Relaxed structures: Pb2AlTaO6

One point defect at a time was put into Pb2AlTaO6: Pb vacancy; O interstitial. The perfect cell has 30 atoms. Its lattice was held, and the atoms relaxed.

A neutral Pb vacancy in Pb2AlTaO6 (Fm-3m), 30-atom cell, relaxed in HSE06:
29
Lattice="0 -3.9189 -3.9189 0 -3.9189 3.9189 -11.7568 0 -3.9189" pbc="T T T"
O -7.711 -3.945 -5.838
O -9.773 -4.068 -4.036
Ta -3.937 -4.01 -4.032
O -7.685 -5.84 -3.938
O -1.901 -4.334 -3.933
Al -7.901 -3.896 -3.915
Ta -11.614 -3.867 -3.827
O -5.83 -3.736 -3.808
O -11.561 -1.976 -3.784
O -7.921 -1.976 -3.833
Pb -1.89 -1.985 -2.075
Pb -1.928 -5.63 -2.042
O -11.643 -4.13 -1.955
O -7.873 -3.907 -1.972
Pb -6.061 -1.883 -2.046
Pb -9.748 -1.848 -2.001
Pb -6.113 -5.794 -1.928
O -0.349 -3.995 -1.93
O -3.568 -3.912 -1.911
O -0.433 -5.965 -0.302
O -3.402 -5.913 -0.311
O -5.814 -4.133 -0.086
Al -11.741 -3.987 -0.093
Ta -7.981 -3.868 -0.013
Al -3.95 -3.839 0.005
O -9.876 -3.786 0.145
O -4.121 -1.983 0.1
O -2.003 -3.431 0.456
O -4.007 -4.127 1.914

A neutral Pb vacancy in Pb2AlTaO6 (Fm-3m), 30-atom cell, relaxed in PBEsol:
29
Lattice="0 -3.9138 -3.9138 0 -3.9138 3.9138 -11.7414 0 -3.9138" pbc="T T T"
O -7.649 -3.978 -5.838
O -1.922 -4.156 -4.056
O -9.748 -4.047 -4.056
Ta -3.924 -3.93 -3.972
O -7.627 -5.836 -3.896
Ta -11.618 -3.872 -3.885
Al -7.864 -3.917 -3.906
O -7.908 -1.988 -3.921
O -5.869 -3.743 -3.783
O -11.637 -1.934 -3.751
Pb -1.897 -5.759 -2.072
Pb -1.879 -1.916 -2.063
O -11.643 -4.037 -1.95
O -0.276 -3.857 -1.985
O -7.89 -3.811 -1.979
Pb -6.042 -5.88 -1.943
O -3.68 -3.733 -1.943
Pb -5.992 -2.068 -1.86
Pb -9.766 -2.035 -1.876
O -0.274 -5.91 -0.209
O -3.63 -5.843 -0.222
O -5.811 -4.039 -0.193
Ta -7.954 -3.968 0.028
Al -11.721 -3.936 -0.033
Al -3.915 -3.901 -0.005
O -9.841 -3.76 0.098
O -2.006 -3.683 0.247
O -4.071 -1.973 0.19
O -4.049 -4.109 1.92

A neutral Pb vacancy in Pb2AlTaO6 (Fm-3m), 30-atom cell, relaxed in r2SCAN:
29
Lattice="0 -3.9231 -3.9231 0 -3.9231 3.9231 -11.7693 0 -3.9231" pbc="T T T"
O -7.717 -3.951 -5.84
O -9.777 -4.073 -4.038
Ta -3.948 -4.004 -4.025
O -7.688 -5.846 -3.945
O -1.904 -4.308 -3.949
Al -7.902 -3.905 -3.918
Ta -11.623 -3.874 -3.84
O -5.852 -3.748 -3.816
O -11.586 -1.973 -3.786
O -7.933 -1.984 -3.838
Pb -1.931 -5.655 -2.059
Pb -1.893 -1.977 -2.068
O -11.662 -4.122 -1.955
O -7.883 -3.913 -1.978
Pb -9.757 -1.871 -1.992
Pb -6.059 -1.897 -2.035
Pb -6.111 -5.816 -1.938
O -0.32 -3.982 -1.948
O -3.602 -3.898 -1.916
O -0.413 -5.968 -0.289
O -3.447 -5.899 -0.279
O -5.819 -4.13 -0.085
Al -11.749 -3.983 -0.08
Ta -7.985 -3.883 -0.011
Al -3.95 -3.861 0.002
O -9.886 -3.783 0.138
O -4.114 -1.987 0.112
O -2.01 -3.48 0.406
O -4.008 -4.114 1.92

A neutral Pb vacancy in Pb2AlTaO6 (Fm-3m), 30-atom cell, relaxed in r2SCAN+rVV10:
29
Lattice="0 -3.9119 -3.9119 0 -3.9119 3.9119 -11.7356 0 -3.9119" pbc="T T T"
O -7.689 -3.938 -5.822
O -9.745 -4.066 -4.03
Ta -3.937 -3.984 -4.008
O -7.657 -5.828 -3.936
O -1.9 -4.286 -3.942
Al -7.874 -3.897 -3.906
Ta -11.59 -3.867 -3.834
O -5.841 -3.735 -3.806
O -11.556 -1.965 -3.774
O -7.916 -1.98 -3.832
Pb -1.923 -5.647 -2.058
Pb -1.888 -1.966 -2.051
O -7.864 -3.898 -1.975
Pb -9.726 -1.891 -1.972
Pb -6.034 -1.908 -2.005
Pb -6.086 -5.809 -1.937
O -11.628 -4.111 -1.948
O -0.32 -3.965 -1.949
O -3.602 -3.875 -1.916
O -3.444 -5.869 -0.284
O -0.414 -5.947 -0.293
O -5.806 -4.111 -0.091
Al -11.712 -3.968 -0.072
Ta -7.959 -3.884 -0.005
Al -3.94 -3.857 0
O -9.859 -3.759 0.139
O -4.103 -1.98 0.113
O -2.005 -3.473 0.397
O -3.998 -4.1 1.912

A neutral O interstitial in Pb2AlTaO6 (Fm-3m), 30-atom cell, relaxed in HSE06:
31
Lattice="0 -3.9189 -3.9189 0 -3.9189 3.9189 -11.7568 0 -3.9189" pbc="T T T"
O -6.925 -3.921 -6.183
O -8.238 -3.922 -5.648
Ta -3.913 -3.919 -4.071
O -1.936 -3.918 -4.004
O -7.887 -5.866 -3.84
O -9.834 -3.918 -3.811
Al -7.904 -3.919 -3.807
O -5.904 -3.919 -3.839
O -7.887 -1.97 -3.849
Pb -9.914 -5.82 -2.079
Pb -1.993 -5.844 -2.118
Pb -9.917 -2.024 -2.077
Pb -1.993 -1.998 -2.118
Pb -5.777 -5.696 -2.038
O -7.885 -3.913 -1.984
O -3.776 -3.918 -2.042
O -0.028 -3.918 -2.038
Pb -5.775 -2.144 -2.038
O -5.796 -3.918 -0.377
O -3.891 -5.855 -0.088
O -9.871 -3.917 -0.072
Ta -7.886 -3.919 -0.072
Al -3.925 -3.919 -0.104
Ta -0.054 -3.919 -0.069
O -3.891 -1.983 -0.088
O -0.031 -5.906 -0.034
O -2.012 -3.918 -0.023
O -0.031 -1.931 -0.034
O -3.962 -3.918 1.829
O -0.047 -3.918 1.936
Al -0.034 -3.919 3.833

A neutral O interstitial in Pb2AlTaO6 (Fm-3m), 30-atom cell, relaxed in r2SCAN:
31
Lattice="0 -3.9231 -3.9231 0 -3.9231 3.9231 -11.7693 0 -3.9231" pbc="T T T"
O -6.923 -3.923 -6.2
O -8.262 -3.922 -5.655
Ta -3.918 -3.923 -4.07
O -1.937 -3.924 -4.019
O -7.895 -5.869 -3.859
O -5.917 -3.923 -3.85
O -7.895 -1.978 -3.856
O -9.841 -3.923 -3.822
Al -7.907 -3.923 -3.816
Pb -1.992 -5.853 -2.101
Pb -9.922 -5.823 -2.063
Pb -9.921 -2.021 -2.064
Pb -1.991 -1.991 -2.101
Pb -5.782 -5.706 -2.035
O -7.894 -3.925 -1.992
O -3.778 -3.924 -2.041
O -0.029 -3.924 -2.047
Pb -5.782 -2.139 -2.035
O -5.798 -3.923 -0.374
O -3.897 -5.858 -0.09
O -9.886 -3.924 -0.08
Ta -7.898 -3.923 -0.075
Al -3.928 -3.923 -0.1
Ta -0.053 -3.923 -0.067
O -3.897 -1.989 -0.09
O -0.032 -5.916 -0.041
O -2.017 -3.924 -0.025
O -0.032 -1.931 -0.041
O -3.971 -3.923 1.829
O -0.048 -3.924 1.938
Al -0.036 -3.923 3.841

A neutral O interstitial in Pb2AlTaO6 (Fm-3m), 30-atom cell, relaxed in r2SCAN+rVV10:
31
Lattice="0 -3.9119 -3.9119 0 -3.9119 3.9119 -11.7356 0 -3.9119" pbc="T T T"
O -6.9 -3.911 -6.178
O -8.244 -3.91 -5.648
Ta -3.908 -3.912 -4.056
O -1.931 -3.912 -4.012
O -7.869 -5.849 -3.855
O -9.81 -3.912 -3.814
Al -7.883 -3.912 -3.809
O -5.903 -3.912 -3.842
O -7.869 -1.975 -3.849
Pb -1.985 -5.84 -2.086
Pb -1.985 -1.981 -2.085
Pb -9.892 -5.802 -2.045
Pb -5.765 -5.691 -2.027
O -7.872 -3.915 -1.988
O -3.767 -3.912 -2.034
O -0.029 -3.912 -2.045
Pb -5.766 -2.131 -2.027
Pb -9.891 -2.018 -2.046
O -5.783 -3.912 -0.371
O -3.887 -5.838 -0.091
O -9.86 -3.913 -0.086
Ta -7.873 -3.912 -0.072
Al -3.917 -3.912 -0.098
Ta -0.051 -3.912 -0.068
O -3.887 -1.985 -0.091
O -0.032 -5.901 -0.046
O -2.013 -3.912 -0.026
O -0.032 -1.923 -0.046
O -3.962 -3.912 1.821
O -0.049 -3.912 1.933
Al -0.036 -3.912 3.833
